Relaxed structures: Cu2HgSnTe4

Biaxial strain was applied to Cu2HgSnTe4 in the (001) plane. Positive strain is tensile. The atoms and the rest of the lattice relaxed, so that the only stress is the imposed one.

Cu2HgSnTe4 (I-42m), relaxed in LDA (GPAW):
{"group": "I-42m", "cell": {"a": 6.119, "c": 12.136}, "sites": [["Cu", "4d", 0, 0.5, 0.25], ["Hg", "2a", 0, 0, 0], ["Sn", "2b", 0, 0, 0.5], ["Te", "8i", 0.2493, 0.2493, 0.6439]]}

Cu2HgSnTe4 (I-42m), relaxed in r2SCAN0 (our DFT code):
{"group": "I-42m", "cell": {"a": 6.237, "c": 12.305}, "sites": [["Cu", "4d", 0, 0.5, 0.25], ["Hg", "2a", 0, 0, 0], ["Sn", "2b", 0, 0, 0.5], ["Te", "8i", 0.2456, 0.2456, 0.6392]]}

Cu2HgSnTe4 (I-42m), +0.75% biaxial strain in the (001) plane, relaxed in r2SCAN (our DFT code):
{"group": "I-42m", "cell": {"a": 6.305, "c": 12.256}, "sites": [["Cu", "4d", 0, 0.5, 0.25], ["Hg", "2a", 0, 0, 0], ["Sn", "2b", 0, 0, 0.5], ["Te", "8i", 0.2471, 0.2471, 0.6427]]}

Cu2HgSnTe4 (I-42m), +0.75% biaxial strain in the (001) plane, relaxed in PBEsol (our DFT code):
{"group": "I-42m", "cell": {"a": 6.247, "c": 12.148}, "sites": [["Cu", "4d", 0, 0.5, 0.25], ["Hg", "2a", 0, 0, 0], ["Sn", "2b", 0, 0, 0.5], ["Te", "8i", 0.2489, 0.2489, 0.6441]]}

Cu2HgSnTe4 (I-42m), +0.75% biaxial strain in the (001) plane, relaxed in LDA (GPAW):
{"group": "I-42m", "cell": {"a": 6.165, "c": 12.02}, "sites": [["Cu", "4d", 0, 0.5, 0.25], ["Hg", "2a", 0, 0, 0], ["Sn", "2b", 0, 0, 0.5], ["Te", "8i", 0.2491, 0.2491, 0.6442]]}

Cu2HgSnTe4 (I-42m), +0.75% biaxial strain in the (001) plane, relaxed in r2SCAN+D3(BJ)-ATM (our DFT code):
{"group": "I-42m", "cell": {"a": 6.273, "c": 12.198}, "sites": [["Cu", "4d", 0, 0.5, 0.25], ["Hg", "2a", 0, 0, 0], ["Sn", "2b", 0, 0, 0.5], ["Te", "8i", 0.2473, 0.2473, 0.6428]]}

Cu2HgSnTe4 (I-42m), +0.75% biaxial strain in the (001) plane, relaxed in r2SCAN0 (our DFT code):
{"group": "I-42m", "cell": {"a": 6.284, "c": 12.2}, "sites": [["Cu", "4d", 0, 0.5, 0.25], ["Hg", "2a", 0, 0, 0], ["Sn", "2b", 0, 0, 0.5], ["Te", "8i", 0.2453, 0.2453, 0.6394]]}

Cu2HgSnTe4 (I-42m), +0.75% biaxial strain in the (001) plane, relaxed in HSE06 (VASP):
{"group": "I-42m", "cell": {"a": 6.32, "c": 12.258}, "sites": [["Cu", "4d", 0, 0.5, 0.25], ["Hg", "2a", 0, 0, 0], ["Sn", "2b", 0, 0, 0.5], ["Te", "8i", 0.2453, 0.2453, 0.64]]}

Cu2HgSnTe4 (I-42m), +1.5% biaxial strain in the (001) plane, relaxed in r2SCAN (our DFT code):
{"group": "I-42m", "cell": {"a": 6.352, "c": 12.141}, "sites": [["Cu", "4d", 0, 0.5, 0.25], ["Hg", "2a", 0, 0, 0], ["Sn", "2b", 0, 0, 0.5], ["Te", "8i", 0.2469, 0.2469, 0.643]]}

Cu2HgSnTe4 (I-42m), +1.5% biaxial strain in the (001) plane, relaxed in PBEsol (our DFT code):
{"group": "I-42m", "cell": {"a": 6.293, "c": 12.029}, "sites": [["Cu", "4d", 0, 0.5, 0.25], ["Hg", "2a", 0, 0, 0], ["Sn", "2b", 0, 0, 0.5], ["Te", "8i", 0.2487, 0.2487, 0.6444]]}

Cu2HgSnTe4 (I-42m), +1.5% biaxial strain in the (001) plane, relaxed in LDA (GPAW):
{"group": "I-42m", "cell": {"a": 6.211, "c": 11.901}, "sites": [["Cu", "4d", 0, 0.5, 0.25], ["Hg", "2a", 0, 0, 0], ["Sn", "2b", 0, 0, 0.5], ["Te", "8i", 0.2489, 0.2489, 0.6445]]}

Cu2HgSnTe4 (I-42m), +1.5% biaxial strain in the (001) plane, relaxed in r2SCAN+D3(BJ)-ATM (our DFT code):
{"group": "I-42m", "cell": {"a": 6.32, "c": 12.08}, "sites": [["Cu", "4d", 0, 0.5, 0.25], ["Hg", "2a", 0, 0, 0], ["Sn", "2b", 0, 0, 0.5], ["Te", "8i", 0.2471, 0.2471, 0.6431]]}

Cu2HgSnTe4 (I-42m), +1.5% biaxial strain in the (001) plane, relaxed in r2SCAN0 (our DFT code):
{"group": "I-42m", "cell": {"a": 6.33, "c": 12.094}, "sites": [["Cu", "4d", 0, 0.5, 0.25], ["Hg", "2a", 0, 0, 0], ["Sn", "2b", 0, 0, 0.5], ["Te", "8i", 0.245, 0.245, 0.6397]]}

Cu2HgSnTe4 (I-42m), +1.5% biaxial strain in the (001) plane, relaxed in HSE06 (VASP):
{"group": "I-42m", "cell": {"a": 6.367, "c": 12.155}, "sites": [["Cu", "4d", 0, 0.5, 0.25], ["Hg", "2a", 0, 0, 0], ["Sn", "2b", 0, 0, 0.5], ["Te", "8i", 0.245, 0.245, 0.6403]]}

Cu2HgSnTe4 (I-42m), +2.25% biaxial strain in the (001) plane, relaxed in r2SCAN (our DFT code):
{"group": "I-42m", "cell": {"a": 6.399, "c": 12.024}, "sites": [["Cu", "4d", 0, 0.5, 0.25], ["Hg", "2a", 0, 0, 0], ["Sn", "2b", 0, 0, 0.5], ["Te", "8i", 0.2466, 0.2466, 0.6432]]}

Cu2HgSnTe4 (I-42m), +2.25% biaxial strain in the (001) plane, relaxed in PBEsol (our DFT code):
{"group": "I-42m", "cell": {"a": 6.34, "c": 11.909}, "sites": [["Cu", "4d", 0, 0.5, 0.25], ["Hg", "2a", 0, 0, 0], ["Sn", "2b", 0, 0, 0.5], ["Te", "8i", 0.2485, 0.2485, 0.6447]]}

Cu2HgSnTe4 (I-42m), +2.25% biaxial strain in the (001) plane, relaxed in SOGGA (VASP):
{"group": "I-42m", "cell": {"a": 6.316, "c": 11.84}, "sites": [["Cu", "4d", 0, 0.5, 0.25], ["Hg", "2a", 0, 0, 0], ["Sn", "2b", 0, 0, 0.5], ["Te", "8i", 0.2486, 0.2486, 0.6449]]}

Cu2HgSnTe4 (I-42m), +2.25% biaxial strain in the (001) plane, relaxed in LDA (GPAW):
{"group": "I-42m", "cell": {"a": 6.257, "c": 11.781}, "sites": [["Cu", "4d", 0, 0.5, 0.25], ["Hg", "2a", 0, 0, 0], ["Sn", "2b", 0, 0, 0.5], ["Te", "8i", 0.2488, 0.2488, 0.6448]]}

Cu2HgSnTe4 (I-42m), +2.25% biaxial strain in the (001) plane, relaxed in r2SCAN+D3(BJ)-ATM (our DFT code):
{"group": "I-42m", "cell": {"a": 6.366, "c": 11.961}, "sites": [["Cu", "4d", 0, 0.5, 0.25], ["Hg", "2a", 0, 0, 0], ["Sn", "2b", 0, 0, 0.5], ["Te", "8i", 0.2469, 0.2469, 0.6433]]}

Cu2HgSnTe4 (I-42m), +2.25% biaxial strain in the (001) plane, relaxed in r2SCAN0 (our DFT code):
{"group": "I-42m", "cell": {"a": 6.377, "c": 11.983}, "sites": [["Cu", "4d", 0, 0.5, 0.25], ["Hg", "2a", 0, 0, 0], ["Sn", "2b", 0, 0, 0.5], ["Te", "8i", 0.2448, 0.2448, 0.64]]}

Cu2HgSnTe4 (I-42m), +2.25% biaxial strain in the (001) plane, relaxed in HSE06 (VASP):
{"group": "I-42m", "cell": {"a": 6.414, "c": 12.046}, "sites": [["Cu", "4d", 0, 0.5, 0.25], ["Hg", "2a", 0, 0, 0], ["Sn", "2b", 0, 0, 0.5], ["Te", "8i", 0.2448, 0.2448, 0.6407]]}

Cu2HgSnTe4 (I-42m), +2.25% biaxial strain in the (001) plane, other dimensions held, relaxed in r2SCAN (our DFT code):
{"group": "I-42m", "cell": {"a": 6.399, "c": 12.37}, "sites": [["Cu", "4d", 0, 0.5, 0.25], ["Hg", "2a", 0, 0, 0], ["Sn", "2b", 0, 0, 0.5], ["Te", "8i", 0.2464, 0.2464, 0.6425]]}

Cu2HgSnTe4 (I-42m), +2.25% biaxial strain in the (001) plane, other dimensions held, relaxed in PBEsol (our DFT code):
{"group": "I-42m", "cell": {"a": 6.34, "c": 12.267}, "sites": [["Cu", "4d", 0, 0.5, 0.25], ["Hg", "2a", 0, 0, 0], ["Sn", "2b", 0, 0, 0.5], ["Te", "8i", 0.2483, 0.2483, 0.644]]}

Cu2HgSnTe4 (I-42m), +2.25% biaxial strain in the (001) plane, other dimensions held, relaxed in LDA (GPAW):
{"group": "I-42m", "cell": {"a": 6.257, "c": 12.138}, "sites": [["Cu", "4d", 0, 0.5, 0.25], ["Hg", "2a", 0, 0, 0], ["Sn", "2b", 0, 0, 0.5], ["Te", "8i", 0.2487, 0.2487, 0.6441]]}

Cu2HgSnTe4 (I-42m), +2.25% biaxial strain in the (001) plane, other dimensions held, relaxed in r2SCAN+D3(BJ)-ATM (our DFT code):
{"group": "I-42m", "cell": {"a": 6.366, "c": 12.314}, "sites": [["Cu", "4d", 0, 0.5, 0.25], ["Hg", "2a", 0, 0, 0], ["Sn", "2b", 0, 0, 0.5], ["Te", "8i", 0.2467, 0.2467, 0.6426]]}

Cu2HgSnTe4 (I-42m), +2.25% biaxial strain in the (001) plane, other dimensions held, relaxed in r2SCAN0 (our DFT code):
{"group": "I-42m", "cell": {"a": 6.377, "c": 12.305}, "sites": [["Cu", "4d", 0, 0.5, 0.25], ["Hg", "2a", 0, 0, 0], ["Sn", "2b", 0, 0, 0.5], ["Te", "8i", 0.2446, 0.2446, 0.6388]]}

Cu2HgSnTe4 (I-42m), +2.25% biaxial strain in the (001) plane, other dimensions held, relaxed in HSE06 (VASP):
{"group": "I-42m", "cell": {"a": 6.414, "c": 12.354}, "sites": [["Cu", "4d", 0, 0.5, 0.25], ["Hg", "2a", 0, 0, 0], ["Sn", "2b", 0, 0, 0.5], ["Te", "8i", 0.2446, 0.2446, 0.6395]]}
